Relaxed structures: LiFeP2O7

In LiFeP2O7, the spins of the Fe atoms were started parallel, alternating in sign from one plane of Fe to the next, or absent. The atoms, the lattice and the sizes of the moments relaxed in each state.

LiFeP2O7 (P21), spins ferromagnetic, relaxed in PBE (VASP):
{"group": "P2_1", "cell": {"a": 4.923, "b": 8.236, "c": 7.043, "beta": 108.67}, "sites": [["Fe", "2a", 0.2157, 0.0017, 0.7347], ["Li", "2a", 0.17, 0.3563, 0.6546], ["O", "2a", 0.0449, 0.8333, 0.8618], ["O", "2a", 0.1423, 0.2023, 0.8784], ["O", "2a", 0.1892, 0.5392, 0.4859], ["O", "2a", 0.2453, 0.8452, 0.5155], ["O", "2a", 0.3988, 0.1812, 0.5994], ["O", "2a", 0.4028, 0.1549, 0.2407], ["O", "2a", 0.41, 0.4367, 0.0858], ["P", "2a", 0.2193, 0.2882, 0.0821], ["P", "2a", 0.4004, 0.6813, 0.5272]]}

LiFeP2O7 (P21), spins alternating (001) planes, relaxed in PBE (VASP):
{"group": "P2_1", "cell": {"a": 4.923, "b": 8.23, "c": 7.038, "beta": 108.69}, "sites": [["Fe", "2a", 0.2842, 0.0019, 0.2648], ["Li", "2a", 0.3299, 0.3567, 0.3451], ["O", "2a", 0.0901, 0.4362, 0.915], ["O", "2a", 0.0976, 0.1547, 0.7586], ["O", "2a", 0.0999, 0.1814, 0.3993], ["O", "2a", 0.2541, 0.8458, 0.4846], ["O", "2a", 0.3116, 0.5395, 0.5143], ["O", "2a", 0.3582, 0.2014, 0.1215], ["O", "2a", 0.4545, 0.8331, 0.1378], ["P", "2a", 0.1, 0.6815, 0.4734], ["P", "2a", 0.2809, 0.2879, 0.9177]]}

LiFeP2O7 (P21), no spin, relaxed in PBE (VASP):
{"group": "P2_1", "cell": {"a": 4.782, "b": 7.931, "c": 6.923, "beta": 107.69}, "sites": [["Fe", "2a", 0.2157, 0.0028, 0.7277], ["Li", "2a", 0.163, 0.3651, 0.6708], ["O", "2a", 0.0492, 0.8264, 0.8444], ["O", "2a", 0.1318, 0.1944, 0.8857], ["O", "2a", 0.1706, 0.5399, 0.4744], ["O", "2a", 0.257, 0.8566, 0.5113], ["O", "2a", 0.3967, 0.1826, 0.6135], ["O", "2a", 0.411, 0.1451, 0.2494], ["O", "2a", 0.4118, 0.4406, 0.0882], ["P", "2a", 0.2207, 0.2849, 0.0911], ["P", "2a", 0.3983, 0.6816, 0.5191]]}
